Relaxed structures: Hf4Zr2GaBi2

In Hf4Zr2GaBi2, every Ga atom was replaced by Co or In. Each began in the structure of Hf4Zr2GaBi2, and the atoms and the lattice relaxed within its symmetry.

Hf4Zr2GaBi2 (Amm2), relaxed in LDA (VASP):
{"group": "Amm2", "cell": {"a": 3.873, "b": 13.028, "c": 7.55}, "sites": [["Bi", "4e", 0.5, 0.1659, 0.4996], ["Ga", "2a", 0, 0, 0.0002], ["Hf", "2a", 0, 0, 0.6112], ["Hf", "2b", 0.5, 0, 0.237], ["Hf", "4e", 0.5, 0.1187, 0.8797], ["Zr", "4d", 0, 0.1967, 0.1966]]}

Hf4Zr2GaBi2 (Amm2), relaxed in SCAN+rVV10 (VASP):
{"group": "Amm2", "cell": {"a": 3.929, "b": 13.068, "c": 7.576}, "sites": [["Bi", "4e", 0.5, 0.1655, 0.4997], ["Ga", "2a", 0, 0, 0.0001], ["Hf", "2a", 0, 0, 0.6103], ["Hf", "2b", 0.5, 0, 0.2361], ["Hf", "4e", 0.5, 0.1183, 0.8799], ["Zr", "4d", 0, 0.1974, 0.1972]]}

Hf4Zr2GaBi2 (Amm2), relaxed in HSE06 (our DFT code):
{"group": "Amm2", "cell": {"a": 3.995, "b": 13.147, "c": 7.607}, "sites": [["Bi", "4e", 0.5, 0.1664, 0.4994], ["Ga", "2a", 0, 0, 0.0006], ["Hf", "2a", 0, 0, 0.6086], ["Hf", "2b", 0.5, 0, 0.2356], ["Hf", "4e", 0.5, 0.1177, 0.8809], ["Zr", "4d", 0, 0.1975, 0.1974]]}

Hf4Zr2GaBi2 (Amm2), relaxed in HISS (our DFT code):
{"group": "Amm2", "cell": {"a": 3.995, "b": 13.104, "c": 7.583}, "sites": [["Bi", "4e", 0.5, 0.1663, 0.4994], ["Ga", "2a", 0, 0, 0.0004], ["Hf", "2a", 0, 0, 0.6083], ["Hf", "2b", 0.5, 0, 0.235], ["Hf", "4e", 0.5, 0.1175, 0.8811], ["Zr", "4d", 0, 0.1978, 0.1975]]}

Hf4Zr2CoBi2 (Amm2), relaxed in PBEsol (our DFT code):
{"group": "Amm2", "cell": {"a": 3.589, "b": 13.5, "c": 7.787}, "sites": [["Bi", "4e", 0.5, 0.1658, 0.4997], ["Co", "2a", 0, 0, 0.9975], ["Hf", "2a", 0, 0, 0.6133], ["Hf", "2b", 0.5, 0, 0.2331], ["Hf", "4e", 0.5, 0.1172, 0.8823], ["Zr", "4d", 0, 0.1967, 0.1961]]}

Hf4Zr2CoBi2 (Amm2), relaxed in LDA (VASP):
{"group": "Amm2", "cell": {"a": 3.56, "b": 13.4, "c": 7.739}, "sites": [["Bi", "4e", 0.5, 0.1655, 0.4997], ["Co", "2a", 0, 0, 0.9973], ["Hf", "2a", 0, 0, 0.6154], ["Hf", "2b", 0.5, 0, 0.2317], ["Hf", "4e", 0.5, 0.1167, 0.8827], ["Zr", "4d", 0, 0.1962, 0.1954]]}

Hf4Zr2CoBi2 (Amm2), relaxed in SCAN+rVV10 (VASP):
{"group": "Amm2", "cell": {"a": 3.599, "b": 13.46, "c": 7.775}, "sites": [["Bi", "4e", 0.5, 0.165, 0.5001], ["Co", "2a", 0, 0, 0.9965], ["Hf", "2a", 0, 0, 0.6124], ["Hf", "2b", 0.5, 0, 0.2309], ["Hf", "4e", 0.5, 0.1163, 0.8829], ["Zr", "4d", 0, 0.1977, 0.1971]]}

Hf4Zr2CoBi2 (Amm2), relaxed in HSE06 (our DFT code):
{"group": "Amm2", "cell": {"a": 3.609, "b": 13.609, "c": 7.84}, "sites": [["Bi", "4e", 0.5, 0.1663, 0.5], ["Co", "2a", 0, 0, 0.9977], ["Hf", "2a", 0, 0, 0.6088], ["Hf", "2b", 0.5, 0, 0.2324], ["Hf", "4e", 0.5, 0.1164, 0.8829], ["Zr", "4d", 0, 0.1979, 0.1977]]}

Hf4Zr2CoBi2 (Amm2), relaxed in HISS (our DFT code):
{"group": "Amm2", "cell": {"a": 3.605, "b": 13.575, "c": 7.821}, "sites": [["Bi", "4e", 0.5, 0.1662, 0.5001], ["Co", "2a", 0, 0, 0.9979], ["Hf", "2a", 0, 0, 0.6073], ["Hf", "2b", 0.5, 0, 0.2321], ["Hf", "4e", 0.5, 0.1161, 0.8831], ["Zr", "4d", 0, 0.1983, 0.1982]]}

Hf4Zr2InBi2 (Amm2), relaxed in PBEsol (our DFT code):
{"group": "Amm2", "cell": {"a": 3.968, "b": 13.265, "c": 7.69}, "sites": [["Bi", "4e", 0.5, 0.1668, 0.4993], ["Hf", "2a", 0, 0, 0.6003], ["Hf", "2b", 0.5, 0, 0.2504], ["Hf", "4e", 0.5, 0.1241, 0.8727], ["In", "2a", 0, 0, 0.0017], ["Zr", "4d", 0, 0.2015, 0.2018]]}

Hf4Zr2InBi2 (Amm2), relaxed in LDA (VASP):
{"group": "Amm2", "cell": {"a": 3.933, "b": 13.171, "c": 7.643}, "sites": [["Bi", "4e", 0.5, 0.1665, 0.4994], ["Hf", "2a", 0, 0, 0.6013], ["Hf", "2b", 0.5, 0, 0.2498], ["Hf", "4e", 0.5, 0.1241, 0.8729], ["In", "2a", 0, 0, 0.0013], ["Zr", "4d", 0, 0.2013, 0.2015]]}

Hf4Zr2InBi2 (Amm2), relaxed in SCAN+rVV10 (VASP):
{"group": "Amm2", "cell": {"a": 3.985, "b": 13.228, "c": 7.676}, "sites": [["Bi", "4e", 0.5, 0.1661, 0.4996], ["Hf", "2a", 0, 0, 0.5998], ["Hf", "2b", 0.5, 0, 0.2494], ["Hf", "4e", 0.5, 0.1241, 0.873], ["In", "2a", 0, 0, 0.0008], ["Zr", "4d", 0, 0.2021, 0.2023]]}

Hf4Zr2InBi2 (Amm2), relaxed in HSE06 (our DFT code):
{"group": "Amm2", "cell": {"a": 4.06, "b": 13.285, "c": 7.695}, "sites": [["Bi", "4e", 0.5, 0.1667, 0.4993], ["Hf", "2a", 0, 0, 0.5993], ["Hf", "2b", 0.5, 0, 0.247], ["Hf", "4e", 0.5, 0.1229, 0.8748], ["In", "2a", 0, 0, 0.0013], ["Zr", "4d", 0, 0.2019, 0.2021]]}

Hf4Zr2InBi2 (Amm2), relaxed in HISS (our DFT code):
{"group": "Amm2", "cell": {"a": 4.084, "b": 13.216, "c": 7.655}, "sites": [["Bi", "4e", 0.5, 0.1666, 0.4993], ["Hf", "2a", 0, 0, 0.5996], ["Hf", "2b", 0.5, 0, 0.2451], ["Hf", "4e", 0.5, 0.1221, 0.8758], ["In", "2a", 0, 0, 0.0012], ["Zr", "4d", 0, 0.202, 0.202]]}
